Trigonal NiBSi9C9 from first principles

The starting structure is that of SiC (P3m1), with the Si on one of its sites replaced by Ni, and the C on one of its sites replaced by B.

Method
VASP relaxed the atoms and the lattice in PBE, with PBE PAW potentials (B, C, Si, Ni_pv), a 520 eV cutoff, Gaussian smearing of 0.1 eV and 10×10×1 k-points along the computed cell's own vectors. The spins are collinear and spin–orbit coupling is left out, so no moment has an orbital part. An atom's moment is the part within a sphere round it, so the atoms' moments needn't add up to the cell's.

Computing times, on virtual CPUs of a shared Intel Xeon server
Method | k-points | Work | Runs | Total CPU time
PBE (VASP) | 10×10×1 | 1 cell of 20 atoms, relaxed | 2 | 12 min
A total includes any relaxation, mostly from another method's geometry, and further runs for band edges, spin states, other properties or references, whose cells and meshes can differ.

The PBE formation energy is against the pure elements, each relaxed by the same method, and has no fitted corrections. In a test on known compounds, such values lay typically 0.05 eV per atom from measured enthalpies, and over 0.18 in one case of ten. It doesn't show whether the crystal is stable against other compounds.

Results
Net spin moment of the 20-atom cell: PBE gives 0.37 μB
Formation energy: PBE gives 0.017 eV/atom
Volume: PBE gives 10.72 Å³ per atom

In PBE the state given has parallel spins, and no gap or one of under 0.1 eV. Its spins started with sizes of 1.5 μB on Ni. The crystal was relaxed from a start with parallel spins. No other order was tried, so the true one is left open. The relaxation kept the symmetry of the atoms and their starting spins. Any distortions of under 0.02 Å were then averaged out.

Structure
The crystal is trigonal, P3m1 (No. 156), with a = 3.102 Å, c = 25.717 Å. These and the sites are of the conventional cell, and the computed one has 20 atoms.

Element | Site | Position | Spin moment in PBE (μB)
B | 1a | 0, 0, 0.6722 | 0.02
C | 1b | 1/3, 2/3, 0.7806 | 0.02
C | 1b | 1/3, 2/3, 0.0767 | 0.00
C | 1a | 0, 0, 0.2731 | 0.00
C | 1c | 2/3, 1/3, 0.1749 | 0.00
C | 1c | 2/3, 1/3, 0.5686 | 0.00
C | 1a | 0, 0, 0.4699 | 0.00
C | 1c | 2/3, 1/3, 0.9783 | 0.00
C | 1b | 1/3, 2/3, 0.3718 | 0.00
C | 1a | 0, 0, 0.8823 | 0.05
Si | 1a | 0, 0, 0.1995 | 0.00
Si | 1a | 0, 0, 0.3963 | 0.00
Si | 1b | 1/3, 2/3, 0.2979 | 0.00
Si | 1a | 0, 0, 0.5936 | 0.00
Si | 1b | 1/3, 2/3, 0.0028 | 0.00
Si | 1b | 1/3, 2/3, 0.7065 | 0.01
Si | 1c | 2/3, 1/3, 0.9037 | 0.00
Si | 1c | 2/3, 1/3, 0.1012 | 0.00
Si | 1c | 2/3, 1/3, 0.4947 | 0.00
Ni | 1a | 0, 0, 0.8055 | 0.14